Relaxed structures from a DFT study of C on O's site in Ga2O3 (C2/m)

They can include metastable forms and reference structures, such as a clean host or a free molecule. Learned potentials proposed many of the starting structures, and made any amorphous part.

A periodic cell (CGa32O47, charge -2), relaxed in DD-RSH-CAM:
80
Lattice="7.5168 1.5199 -5.6385 -6.1282 7.5993 -0.0024 4.7396 7.5993 5.6432" pbc="T T T"
O 3.436 6.132 -5.256
Ga 5.315 3.073 -4.563
Ga 5.328 6.11 -4.565
O 7.227 3.033 -4.265
O 1.092 7.58 -4.294
Ga 8.209 4.56 -3.985
Ga 2.053 6.034 -4.012
Ga 2.067 9.101 -3.991
O 5.033 1.516 -3.428
O 5.078 4.596 -3.404
O 5.042 7.602 -3.393
O 2.479 3.016 -2.283
O 2.471 6.053 -2.232
O 8.753 7.531 -2.224
O 2.473 9.099 -2.211
O 2.483 12.15 -2.204
Ga 5.458 4.571 -1.63
Ga -0.682 6.056 -1.63
Ga 5.546 7.695 -1.56
Ga -0.693 9.109 -1.647
Ga 5.533 10.613 -1.603
O 0.292 4.535 -1.361
O 0.282 7.588 -1.35
O 0.282 10.626 -1.351
O 6.446 12.235 -1.399
O 6.431 6.062 -1.335
Ga 8.358 9.146 -1.173
Ga 2.186 1.523 -1.117
Ga 2.201 4.511 -1.107
Ga 2.198 7.57 -1.054
Ga 8.322 6.078 -1.003
Ga 2.2 10.633 -1.046
C 6.493 9.176 -0.901
O 4.064 4.532 -0.395
O 4.017 7.546 -0.352
O -2.055 9.116 -0.381
O 10.159 9.119 -0.377
O 4.017 10.673 -0.362
O 4.098 13.646 -0.375
O -2.031 6.1 -0.35
O 2.032 3.025 0.35
O 2.012 6.047 0.347
O -4.086 7.59 0.384
O 2.023 9.114 0.36
O 2.014 12.151 0.393
O 8.237 7.398 0.503
O 8.275 10.861 0.467
Ga 3.882 6.083 1.027
Ga 3.904 9.105 1.029
Ga -2.216 10.627 1.039
Ga 3.912 12.132 1.028
Ga -2.205 7.606 1.106
Ga 3.913 15.167 1.071
O 5.825 12.116 1.321
O -0.27 4.567 1.36
O 5.787 6.072 1.378
O -0.263 7.614 1.39
O -0.295 10.651 1.358
Ga 6.763 10.535 1.466
Ga 6.784 7.599 1.606
Ga 0.707 6.077 1.671
Ga 0.707 9.148 1.671
O 5.695 9.062 1.708
Ga 0.673 12.177 1.676
O 3.598 4.557 2.18
O 3.516 7.576 2.213
O -2.514 9.149 2.212
O 3.577 10.64 2.206
O 3.689 13.635 2.234
O 1.267 9.222 3.403
O 1.128 12.203 3.448
O 1.119 15.183 3.426
Ga 4.005 7.608 3.97
Ga 4.041 10.627 3.966
Ga -2.098 12.177 3.959
O 4.987 9.105 4.347
O -1.126 13.704 4.27
Ga 0.829 10.67 4.623
Ga 0.803 13.705 4.611
O 2.733 10.709 5.281

A periodic cell (CGa32O47, charge +3, atomic moments summing to 0.8 μB), relaxed in r2SCAN:
80
Lattice="7.5168 1.5199 -5.6385 -6.1282 7.5993 -0.0024 4.7396 7.5993 5.6432" pbc="T T T"
O 3.435 6.052 -5.353
Ga 5.297 5.993 -4.651
Ga 5.459 3.026 -4.588
O 7.305 3.016 -4.258
O 1.1 7.565 -4.27
Ga 2.108 6.032 -4.033
Ga 2.122 9.062 -3.955
Ga 8.257 4.558 -3.942
O 4.901 7.511 -3.556
O 4.888 1.552 -3.464
O 4.883 4.488 -3.479
O 5.179 10.24 -3.02
O 2.549 6.098 -2.236
O 8.618 7.629 -2.211
O 2.592 9.133 -2.187
O 2.56 12.181 -2.177
O 2.702 3.035 -2.033
C 5.552 9.67 -2.032
Ga 5.224 7.588 -1.763
Ga 5.439 4.598 -1.716
Ga -0.652 6.077 -1.697
Ga -0.745 9.147 -1.674
O 0.339 4.558 -1.393
O 6.364 6.171 -1.434
O 0.261 7.634 -1.389
O 0.265 10.662 -1.39
O 6.476 12.251 -1.421
Ga 8.574 9.112 -1.058
Ga 2.188 10.659 -1.053
Ga 2.213 4.626 -1.02
Ga 8.282 6.102 -1.037
Ga 2.158 7.627 -1.047
Ga 2.214 1.498 -0.943
O -2.03 6.01 -0.451
O 4.114 4.651 -0.388
Ga 5.908 10.873 -0.368
O 4.056 7.651 -0.332
O 10.317 9.158 -0.328
O 4.065 13.682 -0.345
O -2.004 9.112 -0.232
O 4.048 10.691 -0.201
O 7.924 10.564 0.198
O 2.024 6.107 0.348
O 8.157 7.658 0.312
O 1.984 9.142 0.349
O 1.951 12.187 0.335
O 2.104 3.015 0.434
O -4.053 7.595 0.372
Ga -2.155 7.423 0.856
Ga -2.145 10.812 0.897
Ga 3.938 15.188 1.041
Ga 3.913 6.157 1.055
Ga 3.83 9.165 1.107
Ga 3.76 12.168 1.117
O 5.882 9.237 1.213
O -0.309 4.51 1.341
O 5.909 12.005 1.315
O 5.813 6.141 1.362
O -0.333 7.551 1.385
O -0.356 10.635 1.415
Ga 0.675 6.035 1.639
Ga 6.824 7.646 1.634
Ga 0.639 9.099 1.623
Ga 0.626 12.188 1.636
Ga 7.074 10.569 1.892
O 3.542 4.596 2.171
O 3.565 7.648 2.237
O 3.566 13.697 2.197
O 3.488 10.652 2.285
O 1.086 9.075 3.407
O 1.236 12.185 3.358
O 1.152 15.243 3.423
Ga 4.145 7.617 3.98
Ga 4.069 10.646 4.011
Ga -2.152 12.158 3.95
O -1.088 13.658 4.24
O 5.097 9.154 4.254
Ga 0.863 10.689 4.473
Ga 0.804 13.653 4.529
O 2.686 10.555 5.277
